Relaxed structures: ScGe

Films of ScGe with (010) faces were cut to different thicknesses. Each has the bulk's composition, and bare surfaces. The in-plane lattice was held at the bulk's, and all atoms relaxed.

The (010) surface of ScGe (Cmcm), 5.1 Å film, relaxed in PBE (GPAW):
4
Lattice="3.7868 0 0 0 4.0215 0 0 0 15.7571" pbc="T T F"
Sc 2.84 2.011 6.631
Ge 0.947 0 6.829
Ge 2.84 0 8.928
Sc 0.947 2.011 9.127

The (010) surface of ScGe (Cmcm), 10.1 Å film, relaxed in PBE (GPAW):
8
Lattice="3.7868 0 0 0 4.0215 0 0 0 20.8208" pbc="T T F"
Sc 2.84 2.011 6.636
Ge 0.947 0 6.836
Ge 2.84 0 8.789
Sc 0.947 2.011 9.256
Sc 2.84 0 11.565
Ge 0.947 2.011 12.031
Ge 2.84 2.011 13.985
Sc 0.947 0 14.185

The (010) surface of ScGe (Cmcm), 15.2 Å film, relaxed in PBE (GPAW):
12
Lattice="3.7868 0 0 0 4.0215 0 0 0 25.8845" pbc="T T F"
Sc 2.84 2.011 6.634
Ge 0.947 0 6.835
Ge 2.84 0 8.794
Sc 0.947 2.011 9.255
Sc 2.84 0 11.563
Ge 0.947 2.011 12.031
Ge 2.84 2.011 13.854
Sc 0.947 0 14.322
Sc 2.84 2.011 16.629
Ge 0.947 0 17.09
Ge 2.84 0 19.049
Sc 0.947 2.011 19.251
